Relaxed structures: CsBeBr3

Films of CsBeBr3 with (010) faces were cut to different thicknesses. Each has the bulk's composition, and bare surfaces. Indices refer to the conventional cell of the ordered crystal (Cmc21). The in-plane lattice was held at the bulk's, and all atoms relaxed.

The (010) surface of CsBeBr3 (Cmc21), 7.1 Å film, relaxed in r2SCAN (VASP):
10
Lattice="6.2823 0.0001 0 -0.0001 7.5401 0 0 0 17.0496" pbc="T T F"
Br 3.136 1.854 6.539
Br 3.136 5.686 6.54
Cs 6.266 3.77 6.887
Be 3.678 0 7.473
Br 5.999 0 7.489
Be 0.536 0 9.577
Br 2.858 0 9.56
Cs 3.125 3.77 10.163
Br 6.277 1.854 10.51
Br 6.278 5.686 10.509

The (010) surface of CsBeBr3 (Cmc21), 7.1 Å film, relaxed in PBEsol (VASP):
10
Lattice="6.1857 0.0001 0 -0.0001 7.4329 0 0 0 17.0496" pbc="T T F"
Br 3.078 1.849 6.573
Br 3.078 5.583 6.576
Cs 6.157 3.717 6.936
Be 3.636 0 7.499
Br 5.925 0.001 7.472
Be 0.543 0 9.551
Br 2.832 0.001 9.577
Cs 3.064 3.717 10.113
Br 6.171 1.849 10.477
Br 6.171 5.583 10.474

The (010) surface of CsBeBr3 (Cmc21), 7.1 Å film, relaxed in HSE06 (VASP):
10
Lattice="6.2771 0.0001 0 -0.0001 7.5863 0 0 0 17.0496" pbc="T T F"
Br 3.15 1.837 6.467
Br 3.151 5.747 6.472
Cs 6.272 3.793 6.741
Be 3.662 0 7.437
Br 5.962 0.002 7.544
Br 2.823 0.002 9.506
Be 0.523 0 9.613
Cs 3.133 3.793 10.309
Br 0.012 1.837 10.582
Br 0.013 5.746 10.577

The (010) surface of CsBeBr3 (Cmc21), 14.2 Å film, relaxed in r2SCAN (VASP) (doubtful: the cells may differ in a second way, such as a distortion that only some of them made, so their differences needn't come from the stated change):
20
Lattice="6.2823 0.0001 0 -0.0001 7.5401 0 0 0 24.1705" pbc="T T F"
Br 3.141 1.802 6.454
Br 3.142 5.643 6.567
Cs 6.269 3.732 6.898
Be 3.665 7.523 7.44
Br 6.006 7.525 7.479
Be 0.559 0.019 9.537
Br 2.854 0.037 9.54
Cs 3.113 3.816 10.417
Br 6.266 1.864 10.498
Br 6.274 5.741 10.546
Br 3.133 1.97 13.625
Br 3.125 5.634 13.672
Cs 6.254 0.046 13.753
Be 3.701 3.789 14.634
Br 5.996 3.807 14.631
Be 0.524 3.753 16.73
Br 2.865 3.755 16.692
Cs 3.127 7.502 17.273
Br 0.001 1.873 17.604
Br 0 5.572 17.717

The (010) surface of CsBeBr3 (Cmc21), 14.2 Å film, relaxed in PBEsol (VASP) (doubtful: the cells may differ in a second way, such as a distortion that only some of them made, so their differences needn't come from the stated change):
20
Lattice="6.1857 0.0001 0 -0.0001 7.4329 0 0 0 24.1705" pbc="T T F"
Br 3.087 1.804 6.51
Br 3.087 5.55 6.604
Cs 6.161 3.683 6.965
Be 3.623 7.419 7.482
Br 5.93 7.419 7.495
Be 0.563 0.016 9.544
Br 2.827 0.031 9.574
Br 6.16 1.849 10.509
Cs 3.052 3.756 10.475
Br 6.166 5.638 10.551
Br 3.073 1.922 13.62
Cs 6.144 0.039 13.696
Br 3.067 5.565 13.661
Be 3.656 3.733 14.627
Br 5.92 3.747 14.596
Be 0.53 3.703 16.689
Br 2.837 3.703 16.675
Cs 3.068 7.399 17.205
Br 6.18 1.834 17.566
Br 6.18 5.52 17.661

The (010) surface of CsBeBr3 (Cmc21), 21.4 Å film, relaxed in r2SCAN (VASP) (doubtful: the cells may differ in a second way, such as a distortion that only some of them made, so their differences needn't come from the stated change):
30
Lattice="6.2823 0.0001 0 -0.0001 7.5401 0 0 0 31.2914" pbc="T T F"
Br 3.149 1.769 6.395
Br 3.15 5.612 6.551
Cs 6.277 3.704 6.861
Be 3.67 7.503 7.404
Br 6.012 7.507 7.449
Be 0.564 0.01 9.507
Br 2.859 0.037 9.503
Cs 3.118 3.811 10.387
Br 6.269 1.855 10.467
Br 6.281 5.734 10.521
Br 3.121 1.977 13.612
Br 3.124 5.632 13.624
Cs 6.246 0.035 13.736
Be 3.676 3.801 14.602
Br 5.988 3.797 14.621
Be 0.535 3.801 16.689
Br 2.847 3.797 16.671
Cs 3.104 0.035 17.556
Br 6.263 1.977 17.68
Br 6.265 5.632 17.668
Br 3.128 1.855 20.824
Br 3.14 5.734 20.77
Cs 6.26 3.811 20.905
Be 3.705 0.01 21.785
Br 6 0.037 21.789
Br 2.87 7.507 23.842
Be 0.529 7.503 23.887
Cs 3.136 3.704 24.43
Br 0.009 5.612 24.74
Br 0.008 1.769 24.896

The (010) surface of CsBeBr3 (Cmc21), 21.4 Å film, relaxed in PBEsol (VASP) (doubtful: the cells may differ in a second way, such as a distortion that only some of them made, so their differences needn't come from the stated change):
30
Lattice="6.1857 0.0001 0 -0.0001 7.4329 0 0 0 31.2914" pbc="T T F"
Br 3.097 1.769 6.406
Br 3.099 5.519 6.554
Cs 6.173 3.657 6.892
Be 3.631 7.401 7.409
Br 5.938 7.406 7.433
Be 0.571 0.012 9.481
Br 2.835 0.037 9.501
Br 6.166 1.845 10.447
Cs 3.061 3.757 10.437
Br 6.177 5.637 10.495
Cs 6.134 0.03 13.644
Br 3.061 1.931 13.595
Br 3.064 5.557 13.61
Be 3.62 3.74 14.6
Br 5.9 3.734 14.631
Be 0.528 3.74 16.692
Br 2.808 3.734 16.661
Cs 3.041 0.03 17.647
Br 6.154 1.931 17.697
Br 6.157 5.558 17.681
Br 3.073 1.845 20.844
Br 3.085 5.637 20.796
Cs 6.153 3.757 20.854
Be 3.664 0.012 21.81
Br 5.928 0.037 21.791
Be 0.538 7.401 23.883
Br 2.845 7.406 23.859
Cs 3.08 3.657 24.4
Br 0.006 5.519 24.737
Br 0.005 1.769 24.885
